Crystal record: Na2Cd2AsP (P-4m2)

Na2Cd2AsP was derived from NaCdAs (F-43m) by replacing 50% of the As by P in an ordered pattern.

The geometry is from r2SCAN (VASP, 450 eV cutoff) under symmetry constraints. Single-point runs followed with the hybrid HSE06 (VASP). Values from PBEsol (Quantum ESPRESSO) and the machine-learned potential PET-OMAD-S follow a separate relaxation.

Computing times, on virtual CPUs of a shared Intel Xeon server
Method | k-points | One run
r2SCAN (VASP) | 6×6×4 | not given
r2SCAN (GPAW) | 6×6×4 | 2.2 min on 2 CPUs
PBEsol (Quantum ESPRESSO) | 6×6×4 | not given
rMGGAC (VASP) | 6×6×4 | not given
TPSS (VASP) | 6×6×4 | not given
HSEsol (VASP) | 3×3×2 | not given
HSE06 (VASP) | 4×4×3 | not given
PET-OMAD-S | n/a | under 1 s on 1 CPU
One run is the wall time to compute the 6-atom cell from scratch, at fixed geometry with those k-points, plus any analysis of its bands, orbitals and charges, which differs between methods. Semilocal runs correct the energies, forces and stresses of HSE06 (VASP) for a coarse k-mesh, and a single run's time leaves them out.

The formation energy's elemental references include orthorhombic P. The HSE06 k-mesh is coarse, which can put its gap about 0.1 eV off.

The crystal is tetragonal (P-4m2). Its primitive cell in extended XYZ format, in Å:
6
Lattice="0 -3.2299 3.2299 0 -3.2299 -3.2299 6.4553 0 0" pbc="T T T"
Na 0.026 0 0
Na 3.202 -3.23 0
As 4.841 -1.615 -1.615
P 1.614 -1.615 1.615
Cd 3.194 0 0
Cd 0.034 -3.23 0

At 0 K, PET-OMAD-S finds no imaginary vibration in a supercell of 48 atoms.

Property | Method and value
Band gap (eV) | r2SCAN gives 0.25, HSE06 gives 0.54, PBEsol gives 0.00
Formation energy (eV/atom) | r2SCAN gives −0.451, PBEsol gives −0.296, PET-OMAD-S gives −0.295
Volume per atom (Å³) | r2SCAN gives 22.45, PBEsol gives 22.19, PET-OMAD-S gives 22.19
Bulk modulus (GPa) | PET-OMAD-S gives 45
Harmonic-mean electron mass (m_e) | HSE06 gives 0.042
Harmonic-mean hole mass (m_e) | HSE06 gives 0.11

The r2SCAN gap is so narrow that the bands may be crossed or inverted. rMGGAC in the program VASP disagrees on the band gap, giving 0.97 eV.